Relaxed structures: Sr2SnO4

In Sr2SnO4, one Sr atom in 8 was replaced by K, Y or Ba. All runs used one cell of 28 atoms, in which the atoms and the lattice relaxed.

Sr2SnO4 (P42/ncm), relaxed in r2SCAN+D3(BJ):
{"group": "P4_2/ncm", "origin": 2, "cell": {"a": 5.75, "c": 12.473}, "sites": [["O", "4a", 0.25, 0.75, 0], ["O", "4e", 0.25, 0.25, 0.0246], ["O", "8i", 0.0359, 0.0359, 0.8369], ["Sn", "4d", 0, 0, 0], ["Sr", "8i", 0.0112, 0.0112, 0.3531]]}

Sr2SnO4 (P42/ncm), relaxed in HSEsol:
{"group": "P4_2/ncm", "origin": 2, "cell": {"a": 5.726, "c": 12.338}, "sites": [["O", "4a", 0.25, 0.75, 0], ["O", "4e", 0.25, 0.25, 0.0265], ["O", "8i", 0.0393, 0.0393, 0.837], ["Sn", "4d", 0, 0, 0], ["Sr", "8i", 0.0131, 0.0131, 0.3533]]}

K substituting for Sr in Sr2SnO4 (P42/ncm), 1 in 8, spin-polarized, relaxed in r2SCAN:
28
Lattice="5.7836 -0.0032 0.0052 -0.0032 5.7836 0.0052 0.0108 0.0108 12.5741" pbc="T T T"
O 1.441 1.441 0.298
Sr 5.718 2.962 1.858
O 5.529 5.529 1.947
Sr 2.962 5.718 1.858
O 3.093 3.093 2.038
O 2.809 0.205 4.268
O 0.205 2.809 4.268
K 0.02 0.02 4.429
Sr 2.843 2.843 4.467
O 4.291 4.291 6.127
Sn 2.891 0.012 6.298
Sn 0.012 2.891 6.298
O 4.319 1.479 6.374
O 1.479 4.319 6.374
O 1.471 1.471 6.602
Sr 2.963 2.963 8.138
Sr 5.723 5.723 8.099
O 5.61 3.091 8.349
O 3.091 5.61 8.349
O 0.22 0.22 10.499
O 2.677 2.677 10.529
Sr 2.83 0.081 10.727
Sr 0.081 2.83 10.727
O 4.336 4.336 12.214
O 4.343 1.457 12.547
O 1.457 4.343 12.547
Sn 5.785 5.785 12.536
Sn 2.898 2.898 12.565

K substituting for Sr in Sr2SnO4 (P42/ncm), 1 in 8, spin-polarized, relaxed in PBEsol:
28
Lattice="5.8067 -0.0054 0.0067 -0.0054 5.8067 0.0067 0.0142 0.0142 12.4084" pbc="T T T"
O 1.444 1.444 0.369
Sr 5.723 2.988 1.844
Sr 2.988 5.723 1.844
O 5.487 5.487 1.922
O 3.149 3.149 2.024
O 2.793 0.272 4.197
O 0.272 2.793 4.197
K 0.03 0.03 4.367
Sr 2.827 2.827 4.412
O 4.291 4.291 5.989
Sn 2.904 0.015 6.209
Sn 0.015 2.904 6.209
O 4.344 1.482 6.316
O 1.482 4.344 6.316
O 1.483 1.483 6.593
Sr 3 3 8.022
Sr 5.727 5.727 7.988
O 5.59 3.153 8.254
O 3.153 5.59 8.254
O 0.272 0.272 10.346
O 2.645 2.645 10.38
Sr 2.825 0.102 10.586
Sr 0.102 2.825 10.586
O 4.354 4.354 11.968
O 4.363 1.465 12.379
Sn 2.912 2.912 12.403
O 1.465 4.363 12.379
Sn 5.807 5.807 12.369

K substituting for Sr in Sr2SnO4 (P42/ncm), 1 in 8, spin-polarized, relaxed in r2SCAN+D3(BJ):
28
Lattice="5.7597 -0.0029 0.0047 -0.0029 5.7597 0.0047 0.0098 0.0098 12.5476" pbc="T T T"
O 1.435 1.435 0.293
Sr 5.696 2.945 1.854
Sr 2.945 5.696 1.854
O 3.076 3.076 2.037
O 5.517 5.517 1.951
O 2.798 0.198 4.254
O 0.198 2.798 4.254
K 0.019 0.019 4.421
Sr 2.834 2.834 4.454
O 4.274 4.274 6.113
Sn 2.878 0.011 6.283
Sn 0.011 2.878 6.283
O 4.299 1.473 6.357
O 1.473 4.299 6.357
O 1.463 1.463 6.582
Sr 2.947 2.947 8.122
Sr 5.701 5.701 8.084
O 5.589 3.075 8.333
O 3.075 5.589 8.333
O 0.214 0.214 10.474
O 2.67 2.67 10.503
Sr 2.821 0.077 10.703
Sr 0.077 2.821 10.703
O 4.318 4.318 12.195
O 4.325 1.45 12.522
Sn 2.886 2.886 12.539
O 1.45 4.325 12.522
Sn 5.761 5.761 12.511

K substituting for Sr in Sr2SnO4 (P42/ncm), 1 in 8, spin-polarized, relaxed in HSE06:
28
Lattice="5.7831 0.008 0.0071 0.008 5.7831 0.0071 0.0149 0.0149 12.5535" pbc="T T T"
O 1.443 1.443 0.327
Sr 5.71 2.995 1.82
Sr 2.995 5.71 1.82
O 5.504 5.504 1.939
O 3.118 3.118 2.034
O 2.784 0.24 4.278
O 0.24 2.784 4.278
K 0.035 0.035 4.402
Sr 2.862 2.862 4.465
O 4.317 4.317 6.018
Sn 2.893 0.022 6.329
Sn 0.022 2.893 6.329
O 4.307 1.509 6.352
O 1.509 4.307 6.352
O 1.461 1.461 6.628
Sr 5.724 5.724 8.126
Sr 2.981 2.981 8.15
O 5.572 3.15 8.343
O 3.15 5.572 8.343
O 0.246 0.246 10.495
O 2.657 2.657 10.514
Sr 2.821 0.097 10.712
Sr 0.097 2.821 10.712
O 4.344 4.344 12.167
O 4.348 1.471 12.527
Sn 2.905 2.905 12.539
O 1.471 4.348 12.527
Sn 5.798 5.798 12.527

K substituting for Sr in Sr2SnO4 (P42/ncm), 1 in 8, spin-polarized, relaxed in HSEsol:
28
Lattice="5.7314 0.0073 0.0066 0.0073 5.7314 0.0066 0.014 0.014 12.4383" pbc="T T T"
O 1.43 1.43 0.318
Sr 5.659 2.963 1.805
Sr 2.963 5.659 1.805
O 5.458 5.458 1.933
O 3.087 3.087 2.022
O 2.759 0.236 4.231
O 0.236 2.759 4.231
K 0.037 0.037 4.368
Sr 2.835 2.835 4.422
O 4.281 4.281 5.963
Sn 2.867 0.022 6.267
O 4.266 1.496 6.291
Sn 0.022 2.867 6.267
O 1.496 4.266 6.291
O 1.447 1.447 6.566
Sr 5.673 5.673 8.047
Sr 2.952 2.952 8.074
O 5.522 3.121 8.269
O 3.121 5.522 8.269
O 0.241 0.241 10.392
O 2.634 2.634 10.412
Sr 2.796 0.093 10.617
Sr 0.093 2.796 10.617
O 4.304 4.304 12.061
O 4.309 1.456 12.412
Sn 2.878 2.878 12.426
O 1.456 4.309 12.412
Sn 5.744 5.744 12.414

Y substituting for Sr in Sr2SnO4 (P42/ncm), 1 in 8, relaxed in r2SCAN:
28
Lattice="5.8184 -0.0106 -0.018 -0.0106 5.8184 -0.018 -0.0376 -0.0376 12.47" pbc="T T T"
Sn 0.017 0.017 0.033
O 4.37 1.444 0.035
Sn 2.904 2.904 0.012
O 1.444 4.37 0.035
O 1.456 1.456 0.389
Sr 5.72 2.997 1.796
Sr 2.997 5.72 1.796
O 3.171 3.171 2.046
O 5.588 5.588 2.228
O 2.41 0.196 4.144
O 0.196 2.41 4.144
Sr 2.817 2.817 4.345
Y 0.21 0.21 4.377
O 4.603 4.603 5.646
O 4.158 1.603 6.142
O 1.603 4.158 6.142
Sn 5.778 2.897 6.188
Sn 2.897 5.778 6.188
O 1.24 1.24 6.49
Sr 2.912 2.912 8.073
Sr 5.684 5.684 8.068
O 5.526 3.149 8.235
O 3.149 5.526 8.235
O 0.222 0.222 10.447
O 2.62 2.62 10.428
Sr 2.8 0.034 10.654
Sr 0.034 2.8 10.654
O 4.332 4.332 12.169

Y substituting for Sr in Sr2SnO4 (P42/ncm), 1 in 8, relaxed in PBEsol:
28
Lattice="5.8291 -0.0139 -0.02 -0.0139 5.8291 -0.02 -0.0423 -0.0423 12.3319" pbc="T T T"
Sn 0.019 0.019 0.035
O 4.377 1.445 0.032
Sn 2.908 2.908 0.009
O 1.445 4.377 0.032
O 1.46 1.46 0.439
Sr 5.713 3.014 1.77
Sr 3.014 5.713 1.77
O 3.21 3.21 2.034
O 5.572 5.572 2.204
O 2.396 0.213 4.08
O 0.213 2.396 4.08
Y 0.211 0.211 4.329
Sr 2.794 2.794 4.294
O 4.616 4.616 5.558
O 4.153 1.608 6.067
Sn 5.782 2.897 6.117
O 1.608 4.153 6.067
Sn 2.897 5.782 6.117
O 1.233 1.233 6.446
Sr 2.931 2.931 7.981
Sr 5.673 5.673 7.976
O 5.502 3.173 8.159
O 3.173 5.502 8.159
O 0.253 0.253 10.319
O 2.585 2.585 10.297
Sr 2.786 0.045 10.536
Sr 0.045 2.786 10.536
O 4.334 4.334 11.981

Y substituting for Sr in Sr2SnO4 (P42/ncm), 1 in 8, relaxed in r2SCAN+D3(BJ):
28
Lattice="5.7974 -0.009 -0.0181 -0.009 5.7974 -0.0181 -0.0378 -0.0378 12.4346" pbc="T T T"
Sn 0.016 0.016 0.033
O 4.354 1.44 0.034
Sn 2.895 2.895 0.011
O 1.44 4.354 0.034
O 1.451 1.451 0.388
Sr 5.703 2.986 1.792
Sr 2.986 5.703 1.792
O 3.159 3.159 2.043
O 5.57 5.57 2.221
O 2.403 0.196 4.129
O 0.196 2.403 4.129
Sr 2.81 2.81 4.334
Y 0.206 0.206 4.365
O 4.582 4.582 5.625
O 4.151 1.592 6.123
O 1.592 4.151 6.123
Sn 5.758 2.888 6.17
Sn 2.888 5.758 6.17
O 1.244 1.244 6.476
Sr 5.668 5.668 8.045
Sr 2.898 2.898 8.051
O 5.507 3.137 8.215
O 3.137 5.507 8.215
O 0.219 0.219 10.414
O 2.612 2.612 10.394
Sr 2.792 0.031 10.622
Sr 0.031 2.792 10.622
O 4.317 4.317 12.134

Y substituting for Sr in Sr2SnO4 (P42/ncm), 1 in 8, relaxed in HSE06:
28
Lattice="5.8225 -0.0144 -0.0184 -0.0144 5.8225 -0.0184 -0.0387 -0.0387 12.4199" pbc="T T T"
Sn 0.019 0.019 0.034
O 4.373 1.443 0.035
Sn 2.906 2.906 0.012
O 1.443 4.373 0.035
O 1.457 1.457 0.402
Sr 5.713 3.004 1.788
Sr 3.004 5.713 1.788
O 3.185 3.185 2.034
O 5.579 5.579 2.216
O 2.402 0.197 4.127
O 0.197 2.402 4.127
Sr 2.809 2.809 4.322
Y 0.214 0.214 4.356
O 4.616 4.616 5.624
O 4.139 1.618 6.119
O 1.618 4.139 6.119
Sn 5.78 2.892 6.161
Sn 2.892 5.78 6.161
O 1.22 1.22 6.463
Sr 2.923 2.923 8.043
Sr 5.673 5.673 8.041
O 5.522 3.157 8.197
O 3.157 5.522 8.197
O 0.237 0.237 10.409
O 2.606 2.606 10.389
Sr 2.791 0.043 10.611
Sr 0.043 2.791 10.611
O 4.333 4.333 12.106

Ba substituting for Sr in Sr2SnO4 (P42/ncm), 1 in 8, relaxed in r2SCAN:
28
Lattice="5.787 -0.0037 0.0066 -0.0037 5.787 0.0066 0.0137 0.0137 12.6115" pbc="T T T"
O 1.441 1.441 0.307
Sr 5.715 2.958 1.83
Sr 2.958 5.715 1.83
O 3.098 3.098 2.043
O 5.548 5.548 1.97
O 2.804 0.193 4.275
O 0.193 2.804 4.275
Ba 0.022 0.022 4.419
Sr 2.842 2.842 4.479
O 4.291 4.291 6.127
Sn 2.902 0.01 6.342
Sn 0.01 2.902 6.342
O 4.351 1.455 6.369
O 1.455 4.351 6.369
O 1.474 1.474 6.593
Sr 2.97 2.97 8.173
Sr 5.729 5.729 8.178
O 5.616 3.091 8.388
O 3.091 5.616 8.388
O 0.227 0.227 10.544
O 2.684 2.684 10.566
Sr 2.835 0.084 10.756
Sr 0.084 2.835 10.756
O 4.344 4.344 12.273
O 4.35 1.458 12.6
Sn 2.902 2.902 12.601
O 1.458 4.35 12.6
Sn 5.792 5.792 12.576

Ba substituting for Sr in Sr2SnO4 (P42/ncm), 1 in 8, relaxed in PBEsol:
28
Lattice="5.8022 -0.0039 0.0077 -0.0039 5.8022 0.0077 0.0164 0.0164 12.4536" pbc="T T T"
O 1.444 1.444 0.374
Sr 5.713 2.981 1.809
Sr 2.981 5.713 1.809
O 3.148 3.148 2.032
O 5.519 5.519 1.963
O 2.779 0.245 4.205
O 0.245 2.779 4.205
Ba 0.035 0.035 4.371
Sr 2.83 2.83 4.42
O 4.292 4.292 5.979
Sn 2.91 0.012 6.262
O 4.371 1.453 6.294
Sn 0.012 2.91 6.262
O 1.453 4.371 6.294
O 1.482 1.482 6.581
Sr 3.001 3.001 8.069
Sr 5.726 5.726 8.078
O 5.584 3.149 8.298
O 3.149 5.584 8.298
O 0.273 0.273 10.397
O 2.652 2.652 10.421
Sr 2.828 0.104 10.623
Sr 0.104 2.828 10.623
O 4.358 4.358 12.05
O 4.364 1.464 12.445
Sn 2.912 2.912 12.445
O 1.464 4.364 12.445
Sn 5.809 5.809 12.422

Ba substituting for Sr in Sr2SnO4 (P42/ncm), 1 in 8, relaxed in r2SCAN+D3(BJ):
28
Lattice="5.7647 -0.0041 0.0066 -0.0041 5.7647 0.0066 0.0137 0.0137 12.5812" pbc="T T T"
O 1.436 1.436 0.304
Sr 5.695 2.943 1.828
Sr 2.943 5.695 1.828
O 3.082 3.082 2.042
O 5.529 5.529 1.968
O 2.795 0.189 4.261
O 0.189 2.795 4.261
Ba 0.022 0.022 4.406
Sr 2.834 2.834 4.466
O 4.276 4.276 6.115
Sn 2.891 0.01 6.326
Sn 0.01 2.891 6.326
O 4.333 1.45 6.354
O 1.45 4.333 6.354
O 1.468 1.468 6.574
Sr 2.955 2.955 8.155
Sr 5.709 5.709 8.16
O 5.598 3.075 8.371
O 3.075 5.598 8.371
O 0.223 0.223 10.515
O 2.676 2.676 10.538
Sr 2.827 0.081 10.729
Sr 0.081 2.827 10.729
O 4.327 4.327 12.246
Sn 5.77 5.77 12.546
O 4.333 1.452 12.57
Sn 2.89 2.89 12.571
O 1.452 4.333 12.57

Ba substituting for Sr in Sr2SnO4 (P42/ncm), 1 in 8, relaxed in HSE06:
28
Lattice="5.7916 -0.0031 0.0073 -0.0031 5.7916 0.0073 0.0154 0.0154 12.5447" pbc="T T T"
O 1.442 1.442 0.332
Sr 5.709 2.97 1.821
Sr 2.97 5.709 1.821
O 3.12 3.12 2.028
O 5.533 5.533 1.96
O 2.789 0.219 4.257
O 0.219 2.789 4.257
Ba 0.029 0.029 4.398
Sr 2.833 2.833 4.454
O 4.292 4.292 6.063
Sn 2.905 0.012 6.309
O 4.363 1.451 6.337
Sn 0.012 2.905 6.309
O 1.451 4.363 6.337
O 1.48 1.48 6.587
Sr 2.987 2.987 8.13
Sr 5.724 5.724 8.138
O 5.598 3.118 8.342
O 3.118 5.598 8.342
O 0.248 0.248 10.492
O 2.669 2.669 10.514
Sr 2.829 0.096 10.698
Sr 0.096 2.829 10.698
O 4.349 4.349 12.182
O 4.355 1.461 12.534
Sn 2.906 2.906 12.535
O 1.461 4.355 12.534
Sn 5.799 5.799 12.512

Ba substituting for Sr in Sr2SnO4 (P42/ncm), 1 in 8, relaxed in HSEsol:
28
Lattice="5.7379 -0.0037 0.0073 -0.0037 5.7379 0.0073 0.0154 0.0154 12.4496" pbc="T T T"
O 1.428 1.428 0.324
Sr 5.658 2.939 1.808
Sr 2.939 5.658 1.808
O 5.484 5.484 1.95
O 3.087 3.087 2.019
O 2.769 0.212 4.218
O 0.212 2.769 4.218
Ba 0.029 0.029 4.365
Sr 2.81 2.81 4.421
O 4.255 4.255 6.025
Sn 2.879 0.011 6.26
O 4.318 1.442 6.288
Sn 0.011 2.879 6.26
O 1.442 4.318 6.288
O 1.463 1.463 6.529
Sr 2.956 2.956 8.068
Sr 5.672 5.672 8.075
O 5.551 3.085 8.283
O 3.085 5.551 8.283
O 0.242 0.242 10.406
O 2.647 2.647 10.43
Sr 2.805 0.092 10.619
Sr 0.092 2.805 10.619
O 4.308 4.308 12.096
O 4.314 1.447 12.439
Sn 2.878 2.878 12.44
O 1.447 4.314 12.439
Sn 5.744 5.744 12.417
